Computed properties of Ag2MoO3 (C2/m)

Ag2MoO3 was modelled from Rb2TeO3 (C2/m) by replacing Rb by Ag, then replacing Te by Mo.

How was it computed?
We optimised the atoms and lattice with plane-wave PBEsol in VASP, keeping the symmetry. We then ran the hybrid HSEsol (VASP) on the result. For comparison we relaxed it with the machine-learned potential PET-MAD-S 1.6.

Computing times, on virtual CPUs of a shared server
Method | k-points | One run
PBEsol (VASP) | 5×5×4 | 4.6 min on 2 CPUs
LAK (VASP) | 5×5×4 | 9.8 min on 4 CPUs
HSEsol (VASP) | 3×3×2 | 9.9 min on 12 CPUs
PET-MAD-S 1.6 | n/a | under 1 s on 1 CPU
One run is the wall time to compute the 12-atom cell from scratch, at fixed geometry with those k-points, plus any analysis of its bands, orbitals and charges, which differs between methods.

An atom moved by 1.6 Å as the cell relaxed, so its bonds may not be those that it was built with. The cell's proportions changed by 44% as it relaxed. A machine-learned potential finds that this structure, once disturbed, distorts and gains at least 35 meV per atom. The HSEsol k-mesh misses a band edge, which was reached by a step of 0.09 eV along the PBEsol bands.

Where are the atoms?
The crystal is monoclinic (C2/m). Its primitive cell in extended XYZ format, in Å:
12
Lattice="5.6432 -2.7731 0.4753 5.6432 2.7731 0.4753 -3.4878 0 7.5636" pbc="T T T"
O 2.579 1.448 2.823
O 5.219 1.448 5.691
O 5.219 -1.448 5.691
O 2.579 -1.448 2.823
O 7.691 0 6.266
O 0.108 0 2.248
Ag 0 0 0
Ag -0.77 0 7.163
Ag -1.744 0 3.782
Ag 8.569 0 1.351
Mo 1.871 0 2.155
Mo 5.927 0 6.36

What does the calculation predict?
Property | Method and value
Band gap (eV) | PBEsol gives 0.82, HSEsol gives 1.62
Formation energy (eV/atom) | PBEsol gives −0.868
Volume per atom (Å³) | PBEsol gives 20.49, PET-MAD-S 1.6 gives 20.84
Harmonic-mean electron mass (m_e) | PBEsol gives 2.147

In PBEsol the gap is indirect; the conduction edge is mainly Mo d and O p.

What is known of its stability?
At 0 K, PET-MAD-S 1.6 finds it unstable, with imaginary vibration at the zone centre (down to 31i cm⁻¹).